Relaxed structures: MgCdZnO3

One point defect at a time was put into MgCdZnO3: O vacancy (next to 2 Cd and 4 Mg); Zn vacancy (site 1 of 2); Mg-on-Zn antisite (site 1 of 2). The perfect cell has 24 atoms. Its lattice was held, and the atoms relaxed.

MgCdZnO3 (P2/m), relaxed in PBEsol:
{"group": "P2/m", "cell": {"a": 5.43, "b": 3.127, "c": 7.645, "beta": 90.26}, "sites": [["Cd", "2n", 0.1669, 0.5, 0.3248], ["Mg", "2m", 0.3347, 0, 0.6705], ["O", "1c", 0, 0, 0.5], ["O", "1h", 0.5, 0.5, 0.5], ["O", "2m", 0.3455, 0, 0.1499], ["O", "2n", 0.1841, 0.5, 0.8373], ["Zn", "1a", 0, 0, 0], ["Zn", "1e", 0.5, 0.5, 0]]}

MgCdZnO3 (P2/m), relaxed in r2SCAN+D3(BJ):
{"group": "P2/m", "cell": {"a": 5.419, "b": 3.114, "c": 7.621, "beta": 90.2}, "sites": [["Cd", "2n", 0.1672, 0.5, 0.3249], ["Mg", "2m", 0.3352, 0, 0.6708], ["O", "1c", 0, 0, 0.5], ["O", "1h", 0.5, 0.5, 0.5], ["O", "2m", 0.3474, 0, 0.1508], ["O", "2n", 0.1835, 0.5, 0.8372], ["Zn", "1a", 0, 0, 0], ["Zn", "1e", 0.5, 0.5, 0]]}

A neutral O vacancy (next to 2 Cd and 4 Mg) in MgCdZnO3 (P2/m), 24-atom cell, relaxed in r2SCAN:
{"group": "C2/m", "cell": {"a": 10.879, "b": 6.256, "c": 9.372, "beta": 125.25}, "sites": [["Cd", "4i", 0.0536, 0, 0.3762], ["Cd", "4i", 0.0744, 0.5, 0.3234], ["Mg", "8j", 0.1929, 0.2707, 0.6875], ["O", "2d", 0, 0.5, 0.5], ["O", "4f", 0.25, 0.25, 0.5], ["O", "4i", 0.1587, 0, 0.1577], ["O", "4i", 0.1649, 0.5, 0.1579], ["O", "8j", 0.1033, 0.2475, 0.8426], ["Zn", "4g", 0, 0.2403, 0], ["Zn", "4i", 0.2478, 0, 0.9955]]}

A neutral O vacancy (next to 2 Cd and 4 Mg) in MgCdZnO3 (P2/m), 24-atom cell, relaxed in PBEsol:
{"group": "C2/m", "cell": {"a": 10.86, "b": 6.254, "c": 9.357, "beta": 125.21}, "sites": [["Cd", "4i", 0.0535, 0, 0.3758], ["Cd", "4i", 0.0745, 0.5, 0.3232], ["Mg", "8j", 0.1926, 0.2703, 0.6871], ["O", "2d", 0, 0.5, 0.5], ["O", "4f", 0.25, 0.25, 0.5], ["O", "4i", 0.1586, 0, 0.1568], ["O", "4i", 0.1651, 0.5, 0.1575], ["O", "8j", 0.1025, 0.2471, 0.8429], ["Zn", "4g", 0, 0.2406, 0], ["Zn", "4i", 0.2477, 0, 0.9962]]}

A neutral O vacancy (next to 2 Cd and 4 Mg) in MgCdZnO3 (P2/m), 24-atom cell, relaxed in r2SCAN+D3(BJ):
{"group": "C2/m", "cell": {"a": 10.839, "b": 6.228, "c": 9.336, "beta": 125.28}, "sites": [["Cd", "4i", 0.0535, 0, 0.3764], ["Cd", "4i", 0.0746, 0.5, 0.3231], ["Mg", "8j", 0.1925, 0.2705, 0.687], ["O", "2d", 0, 0.5, 0.5], ["O", "4f", 0.25, 0.25, 0.5], ["O", "4i", 0.1587, 0, 0.1583], ["O", "4i", 0.1654, 0.5, 0.1579], ["O", "8j", 0.1031, 0.2474, 0.8427], ["Zn", "4g", 0, 0.2404, 0], ["Zn", "4i", 0.2478, 0, 0.996]]}

A neutral Zn vacancy (site 1 of 2) in MgCdZnO3 (P2/m), 24-atom cell, relaxed in r2SCAN:
{"group": "C2/m", "cell": {"a": 10.879, "b": 6.256, "c": 9.372, "beta": 125.25}, "sites": [["Cd", "8j", 0.0766, 0.2438, 0.3164], ["Mg", "4i", 0.1669, 0, 0.6664], ["Mg", "4i", 0.1745, 0.5, 0.6783], ["O", "4h", 0, 0.2498, 0.5], ["O", "4i", 0.0986, 0.5, 0.8477], ["O", "4i", 0.1066, 0, 0.8375], ["O", "4i", 0.2459, 0.5, 0.5015], ["O", "8j", 0.1838, 0.2656, 0.1744], ["Zn", "2b", 0, 0.5, 0], ["Zn", "4e", 0.25, 0.25, 0]]}

A neutral Zn vacancy (site 1 of 2) in MgCdZnO3 (P2/m), 24-atom cell, relaxed in PBEsol:
{"group": "C2/m", "cell": {"a": 10.86, "b": 6.254, "c": 9.357, "beta": 125.21}, "sites": [["Cd", "8j", 0.0764, 0.2437, 0.3161], ["Mg", "4i", 0.1671, 0, 0.6657], ["Mg", "4i", 0.1744, 0.5, 0.6778], ["O", "4h", 0, 0.2505, 0.5], ["O", "4i", 0.0989, 0.5, 0.848], ["O", "4i", 0.1063, 0, 0.8374], ["O", "4i", 0.2457, 0.5, 0.5011], ["O", "8j", 0.1831, 0.2657, 0.1739], ["Zn", "2b", 0, 0.5, 0], ["Zn", "4e", 0.25, 0.25, 0]]}

A neutral Zn vacancy (site 1 of 2) in MgCdZnO3 (P2/m), 24-atom cell, relaxed in r2SCAN+D3(BJ):
{"group": "C2/m", "cell": {"a": 10.839, "b": 6.228, "c": 9.336, "beta": 125.28}, "sites": [["Cd", "8j", 0.0765, 0.2436, 0.3161], ["Mg", "4i", 0.1668, 0, 0.6661], ["Mg", "4i", 0.1743, 0.5, 0.6781], ["O", "4h", 0, 0.2499, 0.5], ["O", "4i", 0.0986, 0.5, 0.8475], ["O", "4i", 0.1067, 0, 0.8381], ["O", "4i", 0.2458, 0.5, 0.5011], ["O", "8j", 0.1835, 0.2652, 0.1738], ["Zn", "2b", 0, 0.5, 0], ["Zn", "4e", 0.25, 0.25, 0]]}

A neutral Mg-on-Zn antisite (site 1 of 2) in MgCdZnO3 (P2/m), 24-atom cell, relaxed in r2SCAN:
{"group": "C2/m", "cell": {"a": 10.879, "b": 6.256, "c": 9.372, "beta": 125.25}, "sites": [["Cd", "8j", 0.0791, 0.2502, 0.326], ["Mg", "2a", 0, 0, 0], ["Mg", "4i", 0.1673, 0.5, 0.6702], ["Mg", "4i", 0.1693, 0, 0.6739], ["O", "4h", 0, 0.2512, 0.5], ["O", "4i", 0.0975, 0, 0.8486], ["O", "4i", 0.0986, 0.5, 0.8496], ["O", "4i", 0.2499, 0, 0.501], ["O", "8j", 0.1712, 0.2474, 0.1616], ["Zn", "2b", 0, 0.5, 0], ["Zn", "4e", 0.25, 0.25, 0]]}

A neutral Mg-on-Zn antisite (site 1 of 2) in MgCdZnO3 (P2/m), 24-atom cell, relaxed in PBEsol:
{"group": "C2/m", "cell": {"a": 10.86, "b": 6.254, "c": 9.357, "beta": 125.21}, "sites": [["Cd", "8j", 0.0791, 0.2501, 0.3258], ["Mg", "2a", 0, 0, 0], ["Mg", "4i", 0.167, 0.5, 0.6694], ["Mg", "4i", 0.1695, 0, 0.6738], ["O", "4h", 0, 0.2515, 0.5], ["O", "4i", 0.0975, 0, 0.8487], ["O", "4i", 0.0983, 0.5, 0.8507], ["O", "4i", 0.2499, 0, 0.5011], ["O", "8j", 0.1714, 0.2472, 0.1616], ["Zn", "2b", 0, 0.5, 0], ["Zn", "4e", 0.25, 0.25, 0]]}

A neutral Mg-on-Zn antisite (site 1 of 2) in MgCdZnO3 (P2/m), 24-atom cell, relaxed in r2SCAN+D3(BJ):
{"group": "C2/m", "cell": {"a": 10.839, "b": 6.228, "c": 9.336, "beta": 125.28}, "sites": [["Cd", "8j", 0.079, 0.2502, 0.3258], ["Mg", "2a", 0, 0, 0], ["Mg", "4i", 0.1673, 0.5, 0.6701], ["Mg", "4i", 0.1692, 0, 0.6736], ["O", "4h", 0, 0.251, 0.5], ["O", "4i", 0.0976, 0, 0.8488], ["O", "4i", 0.0989, 0.5, 0.8495], ["O", "4i", 0.2499, 0, 0.5009], ["O", "8j", 0.1711, 0.2475, 0.1615], ["Zn", "2b", 0, 0.5, 0], ["Zn", "4e", 0.25, 0.25, 0]]}
